Relaxed structures: CrS2

One point defect at a time was put into CrS2: Cr vacancy; O interstitial. The perfect cell has 48 atoms. Its lattice was held, and the atoms relaxed.

CrS2 (R3m), relaxed in rVV10:
{"group": "R3m", "cell": {"a": 3.081, "c": 18.233}, "sites": [["Cr", "3a", 0, 0, 0], ["S", "3a", 0, 0, 0.2523], ["S", "3a", 0, 0, 0.4143]]}

A neutral Cr vacancy in CrS2 (R3m), 48-atom cell, spin-polarized, relaxed in rVV10:
{"group": "R3m", "cell": {"a": 12.324, "c": 18.233}, "sites": [["Cr", "9b", 0.001, 0.5005, 0.9999], ["Cr", "9b", 0.0833, 0.1667, 0.6667], ["Cr", "9b", 0.1661, 0.083, 0.3332], ["Cr", "18c", 0.0027, 0.2568, 0.9999], ["S", "3a", 0, 0, 0.2521], ["S", "3a", 0, 0, 0.4142], ["S", "9b", 0.0828, 0.1656, 0.076], ["S", "9b", 0.0828, 0.1657, 0.924], ["S", "9b", 0.1668, 0.0834, 0.586], ["S", "9b", 0.1669, 0.0834, 0.7476], ["S", "9b", 0.1673, 0.3345, 0.7472], ["S", "9b", 0.1674, 0.3348, 0.5865], ["S", "18c", 0.0007, 0.2485, 0.4152], ["S", "18c", 0.001, 0.2485, 0.2512]]}

A neutral O interstitial in CrS2 (R3m), 48-atom cell, relaxed in rVV10:
{"group": "R3m", "cell": {"a": 12.324, "c": 18.233}, "sites": [["Cr", "3a", 0, 0, 0.7454], ["Cr", "9b", 0.001, 0.5005, 0.7493], ["Cr", "9b", 0.0835, 0.1669, 0.4141], ["Cr", "9b", 0.1733, 0.0866, 0.0873], ["Cr", "18c", 0.0828, 0.4155, 0.4135], ["O", "3a", 0, 0, 0.9364], ["S", "3a", 0, 0, 0.0179], ["S", "3a", 0, 0, 0.1666], ["S", "9b", 0.0007, 0.5004, 0.9991], ["S", "9b", 0.0838, 0.1676, 0.8257], ["S", "9b", 0.084, 0.1679, 0.6652], ["S", "9b", 0.1655, 0.0828, 0.4955], ["S", "9b", 0.1669, 0.3338, 0.4948], ["S", "9b", 0.1682, 0.0841, 0.3339], ["S", "18c", 0.0006, 0.2548, 0.165], ["S", "18c", 0.0861, 0.4189, 0.6686]]}

A neutral O interstitial in CrS2 (R3m), 48-atom cell, relaxed in r2SCAN+D3(BJ):
{"group": "R3m", "cell": {"a": 12.123, "c": 18.166}, "sites": [["Cr", "3a", 0, 0, 0.7458], ["Cr", "9b", 0.0009, 0.5004, 0.7492], ["Cr", "9b", 0.0835, 0.1669, 0.4141], ["Cr", "9b", 0.1728, 0.0864, 0.0869], ["Cr", "18c", 0.0828, 0.4156, 0.4136], ["O", "3a", 0, 0, 0.9376], ["S", "3a", 0, 0, 0.0181], ["S", "3a", 0, 0, 0.1654], ["S", "9b", 0.0006, 0.5003, 0.0001], ["S", "9b", 0.0838, 0.1675, 0.825], ["S", "9b", 0.0839, 0.1678, 0.6664], ["S", "9b", 0.1655, 0.0828, 0.4945], ["S", "9b", 0.1669, 0.3337, 0.4939], ["S", "9b", 0.1682, 0.0841, 0.3348], ["S", "18c", 0.0007, 0.2547, 0.164], ["S", "18c", 0.0861, 0.419, 0.6694]]}
